In4GaAsBi4 (R3m)

In4GaAsBi4 was built from In4GaAsSb4 (R3m; itself made from InSb by substitution) by replacing Sb by Bi.

Method
The geometry is from r2SCAN (500 eV cutoff) under symmetry constraints. Values from PBEsol follow a separate relaxation.

Computing times, on virtual CPUs of a shared AMD EPYC server
Method | k-points | One run
r2SCAN | 9×9×9 | 4 min on 2 CPUs
PBEsol | 9×9×9 | 2.8 min on 2 CPUs
HSE06 | 9×9×9 | 4.2 min on 16 CPUs
One run is the wall time to compute the 10-atom cell from scratch, at fixed geometry with those k-points, plus any analysis of its bands, orbitals and charges, which differs between methods.

For the thermal conductivity, force constants were fitted to randomly displaced supercells, with k-meshes of their own, for the phonons' Boltzmann equation with three-phonon, four-phonon and isotope scattering. The crystal is perfect, ordered and at its 0 K volume, and conduction and scattering by electrons are left out. With r2SCAN or PBEsol, half of about 90 measured crystals came within a fifth and nine in ten within a factor of 2, not counting the softest and most anharmonic, for which no value is given. Where a gap was too narrow for Born charges, long-range dipole forces are left out, which in tests changed a value by up to about 10%. A random alloy can conduct several times less than an ordered one, and tens of times less if its masses differ widely. A learned potential lacks long-range dipole forces, and is typically 10 to 25% from DFT.

Structure
data_In4GaAsBi4
_symmetry_space_group_name_H-M 'R3m'
_symmetry_Int_Tables_number 160
_cell_length_a 4.629
_cell_length_b 4.629
_cell_length_c 56.827
_cell_angle_alpha 90
_cell_angle_beta 90
_cell_angle_gamma 120
loop_
_atom_site_label
_atom_site_fract_x
_atom_site_fract_y
_atom_site_fract_z
Ga1 0 0 0.5981
As1 0 0 0.1509
In1 0 0 0.9978
In2 0 0 0.1976
In3 0 0 0.8048
In4 0 0 0.4012
Bi1 0 0 0.9464
Bi2 0 0 0.5499
Bi3 0 0 0.7532
Bi4 0 0 0.35

Properties
Property | r2SCAN | PBEsol
Formation energy (eV/atom) | −0.098 | 0.035
Volume per atom (Å³) | 35.15 | 34.65
Mean lattice thermal conductivity at 300 K (W/(m K)) | 3.5 | 2.0
Bulk modulus (GPa) | n/a | 39

It has no band gap in r2SCAN. With a new fit of force constants to other supercells, with denser k-meshes, and a denser mesh of phonons, r2SCAN gives a mean lattice thermal conductivity at 300 K of 3.8 W/(m K).

Stability
At 0 K, r2SCAN finds no imaginary vibration at the zone centre, though the machine-learned potential PET-OMat-S finds a vibration that is very soft or unstable.